Relaxed structures: Mg2CdZn2O5

One point defect at a time was put into Mg2CdZn2O5: O vacancy (site 2 of 5); Zn vacancy (site 1 of 2); Zn interstitial. The perfect cell has 30 atoms. Its lattice was held, and the atoms relaxed.

Mg2CdZn2O5 (R3m), relaxed in PBEsol (VASP):
{"group": "R3m", "cell": {"a": 3.281, "c": 40.704}, "sites": [["Cd", "3a", 0, 0, 0.4018], ["Mg", "3a", 0, 0, 0.5981], ["Mg", "3a", 0, 0, 0.8038], ["O", "3a", 0, 0, 0.0435], ["O", "3a", 0, 0, 0.25], ["O", "3a", 0, 0, 0.4558], ["O", "3a", 0, 0, 0.6465], ["O", "3a", 0, 0, 0.8522], ["Zn", "3a", 0, 0, 0.2017], ["Zn", "3a", 0, 0, 0.9958]]}

A neutral O vacancy (site 2 of 5) in Mg2CdZn2O5 (R3m), 30-atom cell, relaxed in PBEsol (VASP):
29
Lattice="0 5.6827 0 4.9214 2.8414 0 -1.6405 -0.9471 -13.5679" pbc="T T T"
Zn 0.001 1.9 -13.383
Zn 3.276 1.892 -13.387
Zn 1.646 4.733 -13.383
O 1.63 0.941 -12.708
O 0 3.802 -12.708
O 3.293 3.781 -12.708
Mg 1.674 0.967 -10.743
Mg 0 3.75 -10.743
Mg 3.247 3.808 -10.743
O 1.64 2.841 -10.168
O 3.281 5.682 -10.168
Zn 0 0 -8.488
Zn 1.64 2.841 -8.178
Zn 3.281 5.682 -8.178
O 0 1.863 -7.583
O 3.307 1.909 -7.583
O 1.614 4.751 -7.583
Mg 0 1.881 -5.608
Mg 3.291 1.9 -5.607
Mg 1.629 4.743 -5.608
O 1.647 0.951 -4.985
O 0 3.78 -4.991
O 3.273 3.792 -4.991
Cd 1.643 0.948 -2.786
Cd 0.001 3.786 -2.795
Cd 3.279 3.79 -2.795
O -0.003 -0.002 -1.758
O 1.641 2.845 -1.754
O 3.285 5.681 -1.754

A neutral Zn vacancy (site 1 of 2) in Mg2CdZn2O5 (R3m), 30-atom cell, spin-polarized, relaxed in PBEsol (VASP):
29
Lattice="0 5.6827 0 4.9214 2.8414 0 -1.6405 -0.9471 -13.5679" pbc="T T T"
Zn 0 1.894 -13.479
Zn 1.64 4.736 -13.479
O 1.319 0.762 -12.7
O 0.322 3.602 -12.7
O 3.281 4.16 -12.7
Mg 1.629 0.941 -10.768
Mg 0.012 3.782 -10.767
Mg 3.281 3.802 -10.767
O -0.017 -0.01 -10.159
O 1.658 2.831 -10.159
O 3.281 5.703 -10.159
Zn -0.005 -0.003 -8.204
Zn 1.646 2.838 -8.204
Zn 3.281 5.689 -8.204
O 0 1.894 -7.555
O 1.64 4.736 -7.555
O 3.281 1.895 -7.54
Mg 0 1.894 -5.587
Mg 3.282 1.895 -5.577
Mg 1.64 4.736 -5.587
O 1.643 0.948 -4.994
O 0.002 3.784 -4.994
O 3.278 3.792 -4.994
Cd 1.589 0.917 -2.798
Cd 0 3.846 -2.798
Cd 3.331 3.76 -2.798
O -0.001 -0.001 -1.756
O 1.641 2.84 -1.834
O 3.28 5.683 -1.834

A neutral Zn interstitial in Mg2CdZn2O5 (R3m), 30-atom cell, relaxed in PBEsol (VASP):
31
Lattice="0 5.6827 0 4.9214 2.8414 0 -1.6405 -0.9471 -13.5679" pbc="T T T"
Zn -0.076 1.726 -13.225
Zn 3.069 2.043 -13.214
Zn 1.77 4.844 -13.218
O -0.053 3.817 -12.702
O 1.586 0.978 -12.584
O 3.23 3.821 -12.493
Mg -0.053 3.817 -10.714
Mg 1.585 0.978 -10.605
Mg 3.23 3.821 -10.544
O -0.045 0.007 -10.127
O 1.569 2.876 -10.127
O 3.238 5.734 -10.127
Zn -0.046 0.003 -8.153
Zn 1.574 2.876 -8.153
Zn 3.233 5.734 -8.153
O -0.06 1.911 -7.621
O 3.22 1.935 -7.577
O 1.601 4.766 -7.586
Mg -0.056 1.921 -5.664
Mg 3.226 1.927 -5.606
Mg 1.589 4.766 -5.614
O 1.562 0.975 -5.115
O -0.039 3.799 -5.124
O 3.236 3.841 -5.106
Cd 1.717 1.172 -2.92
Cd 3.338 3.61 -2.915
Cd -0.288 3.833 -2.923
O 0.084 0.179 -1.602
O 1.4 2.921 -1.614
O 3.285 5.525 -1.606
Zn 1.587 4.769 -1.146
